Relaxed structures: Y2Ir4CuP3

One point defect at a time was put into Y2Ir4CuP3: P vacancy (4-fold site); Cu vacancy; Y vacancy. The perfect cell has 40 atoms. Its lattice was held, and the atoms relaxed.

A neutral P vacancy (4-fold site) in Y2Ir4CuP3 (P-4m2), 40-atom cell, relaxed in r2SCAN:
{"group": "I-4m2", "cell": {"a": 8.083, "c": 19.596}, "sites": [["Cu", "8g", 0.2341, 0.2341, 0.5], ["Ir", "2c", 0, 0.5, 0.25], ["Ir", "2d", 0, 0.5, 0.75], ["Ir", "4e", 0, 0, 0.2496], ["Ir", "8h", 0.2488, 0.2512, 0.25], ["Ir", "8i", 0, 0.2501, 0.0634], ["Ir", "8i", 0, 0.2776, 0.5743], ["P", "2a", 0, 0, 0], ["P", "4f", 0, 0.5, 0.0043], ["P", "8i", 0, 0.2456, 0.6853], ["P", "8i", 0, 0.2542, 0.1786], ["Y", "8i", 0, 0.2393, 0.8777], ["Y", "8i", 0, 0.24, 0.3793]]}

A neutral P vacancy (4-fold site) in Y2Ir4CuP3 (P-4m2), 40-atom cell, relaxed in PBEsol:
{"group": "I-4m2", "cell": {"a": 8.039, "c": 19.506}, "sites": [["Cu", "8g", 0.2343, 0.2343, 0.5], ["Ir", "2c", 0, 0.5, 0.25], ["Ir", "2d", 0, 0.5, 0.75], ["Ir", "4e", 0, 0, 0.2488], ["Ir", "8h", 0.2487, 0.2513, 0.25], ["Ir", "8i", 0, 0.2504, 0.0629], ["Ir", "8i", 0, 0.2753, 0.574], ["P", "2a", 0, 0, 0], ["P", "4f", 0, 0.5, 0.0034], ["P", "8i", 0, 0.2451, 0.6853], ["P", "8i", 0, 0.254, 0.1784], ["Y", "8i", 0, 0.2398, 0.8781], ["Y", "8i", 0, 0.2409, 0.3789]]}

A neutral Cu vacancy in Y2Ir4CuP3 (P-4m2), 40-atom cell, relaxed in r2SCAN:
{"group": "I-4m2", "cell": {"a": 8.083, "c": 19.596}, "sites": [["Cu", "2c", 0, 0.5, 0.25], ["Cu", "4e", 0, 0, 0.2532], ["Ir", "2a", 0, 0, 0], ["Ir", "2b", 0, 0, 0.5], ["Ir", "4f", 0, 0.5, 0.0017], ["Ir", "8g", 0.2495, 0.2495, 0.5], ["Ir", "8i", 0, 0.249, 0.1837], ["Ir", "8i", 0, 0.2659, 0.6865], ["P", "8h", 0.2484, 0.2516, 0.75], ["P", "8i", 0, 0.2502, 0.0691], ["P", "8i", 0, 0.2526, 0.5706], ["Y", "8i", 0, 0.2456, 0.3704], ["Y", "8i", 0, 0.2499, 0.871]]}

A neutral Cu vacancy in Y2Ir4CuP3 (P-4m2), 40-atom cell, relaxed in PBEsol:
{"group": "I-4m2", "cell": {"a": 8.039, "c": 19.506}, "sites": [["Cu", "2c", 0, 0.5, 0.25], ["Cu", "4e", 0, 0, 0.2547], ["Ir", "2a", 0, 0, 0], ["Ir", "2b", 0, 0, 0.5], ["Ir", "4f", 0, 0.5, 0.0019], ["Ir", "8g", 0.2492, 0.2492, 0.5], ["Ir", "8i", 0, 0.2484, 0.1842], ["Ir", "8i", 0, 0.2699, 0.6875], ["P", "8h", 0.2489, 0.2511, 0.75], ["P", "8i", 0, 0.2502, 0.0691], ["P", "8i", 0, 0.2527, 0.5711], ["Y", "8i", 0, 0.2451, 0.3703], ["Y", "8i", 0, 0.2483, 0.8715]]}

A neutral Y vacancy in Y2Ir4CuP3 (P-4m2), 40-atom cell, relaxed in r2SCAN:
39
Lattice="8.0829 0 0 0 -8.0829 0 -4.0414 -4.0414 -9.7981" pbc="T T T"
Ir 0 -8.083 -9.786
Ir -2.025 -6.062 -9.789
Ir 2.025 -6.062 -9.789
Ir 0 -4.041 -9.786
P -2.047 -8.098 -8.443
P 2.047 -8.098 -8.443
P -2.047 -4.026 -8.443
P 2.047 -4.026 -8.443
Y 0 -10.104 -7.282
Y 0 -6.062 -7.269
Y 4.041 -6.062 -7.277
Ir -2.004 -8.075 -6.213
Ir 2.004 -8.075 -6.213
Ir -2.004 -4.049 -6.213
Ir 2.004 -4.049 -6.213
Cu 2.055 -10.104 -4.936
Cu 6.028 -10.104 -4.936
P 0 -8.066 -4.891
P 4.041 -8.092 -4.934
Cu 2.027 -6.062 -4.89
Cu 6.056 -6.062 -4.89
P 0 -4.058 -4.891
P 4.041 -4.033 -4.934
Ir 0 -6.062 -3.557
Ir 4.041 -6.062 -3.555
Ir 0 -2.021 -3.614
Ir 4.041 -2.021 -3.563
Y 2.034 -8.093 -2.525
Y 6.049 -8.093 -2.525
Y 2.034 -4.032 -2.525
Y 6.049 -4.032 -2.525
P 0 -2.021 -1.355
P 0 -6.062 -1.318
P 4.041 -6.062 -1.316
P 4.041 -2.021 -1.327
Ir 2.026 -6.062 -0.003
Ir 6.057 -6.062 -0.003
Ir 0 -4.029 -0.031
Ir 0 -0.012 -0.031

A neutral Y vacancy in Y2Ir4CuP3 (P-4m2), 40-atom cell, relaxed in PBEsol:
39
Lattice="8.0388 0 0 0 -8.0388 0 -4.0194 -4.0194 -9.7528" pbc="T T T"
Ir 0 -8.039 -9.74
Ir -2.014 -6.029 -9.743
Ir 2.014 -6.029 -9.743
Ir 0 -4.019 -9.74
P -2.035 -8.054 -8.405
P 2.035 -8.054 -8.405
P -2.035 -4.005 -8.405
P 2.035 -4.005 -8.405
Y 0 -10.049 -7.246
Y 0 -6.029 -7.234
Y 4.019 -6.029 -7.241
Ir -1.995 -8.034 -6.179
Ir 1.995 -8.034 -6.179
Ir -1.995 -4.024 -6.179
Ir 1.995 -4.024 -6.179
Cu 2.039 -10.049 -4.907
Cu 6 -10.049 -4.907
P 0 -8.022 -4.868
P 4.019 -8.047 -4.908
Cu 2.015 -6.029 -4.871
Cu 6.024 -6.029 -4.871
P 0 -4.036 -4.868
P 4.019 -4.011 -4.908
Ir 0 -2.01 -3.599
Ir 4.019 -2.01 -3.552
Ir 0 -6.029 -3.547
Ir 4.019 -6.029 -3.548
Y 2.024 -8.048 -2.514
Y 6.015 -8.048 -2.514
Y 2.024 -4.01 -2.514
Y 6.015 -4.01 -2.514
P 0 -2.01 -1.35
P 0 -6.029 -1.316
P 4.019 -6.029 -1.315
P 4.019 -2.01 -1.321
Ir 2.015 -6.029 -0.007
Ir 6.024 -6.029 -0.007
Ir 0 -4.007 -0.031
Ir 0 -0.012 -0.031
